Relaxed structures: AuSn4

Biaxial strain was applied to AuSn4 in the (001) plane. Positive strain is tensile. The atoms and the rest of the lattice relaxed, so that the only stress is the imposed one.

AuSn4 (Ccce), relaxed in PBE+D3(BJ) (Quantum ESPRESSO):
{"group": "Ccce", "origin": 2, "cell": {"a": 6.583, "b": 11.794, "c": 6.483}, "sites": [["Au", "4b", 0, 0.25, 0.75], ["Sn", "16i", 0.1631, 0.1184, 0.0839]]}

AuSn4 (Ccce), -0.75% biaxial strain in the (001) plane, relaxed in PBEsol (GPAW):
{"group": "Ccce", "origin": 2, "cell": {"a": 6.5, "b": 11.646, "c": 6.485}, "sites": [["Au", "4b", 0, 0.25, 0.75], ["Sn", "16i", 0.1623, 0.1191, 0.0839]]}

AuSn4 (Ccce), -0.75% biaxial strain in the (001) plane, relaxed in PBE (SIESTA):
{"group": "Ccce", "origin": 2, "cell": {"a": 6.716, "b": 11.822, "c": 6.681}, "sites": [["Au", "4b", 0, 0.25, 0.75], ["Sn", "16i", 0.1618, 0.1201, 0.0852]]}

AuSn4 (Ccce), -1.5% biaxial strain in the (001) plane, relaxed in PBEsol (GPAW):
{"group": "Ccce", "origin": 2, "cell": {"a": 6.45, "b": 11.558, "c": 6.531}, "sites": [["Au", "4b", 0, 0.25, 0.75], ["Sn", "16i", 0.1608, 0.1192, 0.0835]]}

AuSn4 (Ccce), -1.5% biaxial strain in the (001) plane, relaxed in PBE (SIESTA):
{"group": "Ccce", "origin": 2, "cell": {"a": 6.665, "b": 11.733, "c": 6.737}, "sites": [["Au", "4b", 0, 0.25, 0.75], ["Sn", "16i", 0.1601, 0.1202, 0.0842]]}

AuSn4 (Ccce), -2.25% biaxial strain in the (001) plane, relaxed in PBEsol (GPAW):
{"group": "Ccce", "origin": 2, "cell": {"a": 6.401, "b": 11.47, "c": 6.582}, "sites": [["Au", "4b", 0, 0.25, 0.75], ["Sn", "16i", 0.1594, 0.1192, 0.083]]}

AuSn4 (Ccce), -2.25% biaxial strain in the (001) plane, relaxed in PBE+D3(BJ) (Quantum ESPRESSO):
{"group": "Ccce", "origin": 2, "cell": {"a": 6.435, "b": 11.531, "c": 6.639}, "sites": [["Au", "4b", 0, 0.25, 0.75], ["Sn", "16i", 0.1581, 0.1187, 0.0824]]}

AuSn4 (Ccce), -2.25% biaxial strain in the (001) plane, relaxed in r2SCAN (VASP):
{"group": "Ccce", "origin": 2, "cell": {"a": 6.432, "b": 11.622, "c": 6.6}, "sites": [["Au", "4b", 0, 0.25, 0.75], ["Sn", "16i", 0.1617, 0.1191, 0.0837]]}

AuSn4 (Ccce), -2.25% biaxial strain in the (001) plane, relaxed in PBE (SIESTA):
{"group": "Ccce", "origin": 2, "cell": {"a": 6.614, "b": 11.643, "c": 6.799}, "sites": [["Au", "4b", 0, 0.25, 0.75], ["Sn", "16i", 0.1584, 0.1201, 0.0836]]}

AuSn4 (Ccce), -2.25% biaxial strain in the (001) plane, other dimensions held, relaxed in PBEsol (GPAW):
{"group": "Ccce", "origin": 2, "cell": {"a": 6.401, "b": 11.47, "c": 6.439}, "sites": [["Au", "4b", 0, 0.25, 0.75], ["Sn", "16i", 0.1603, 0.1184, 0.0838]]}

AuSn4 (Ccce), -2.25% biaxial strain in the (001) plane, other dimensions held, relaxed in PBE (SIESTA):
{"group": "Ccce", "origin": 2, "cell": {"a": 6.614, "b": 11.643, "c": 6.624}, "sites": [["Au", "4b", 0, 0.25, 0.75], ["Sn", "16i", 0.16, 0.1193, 0.0848]]}
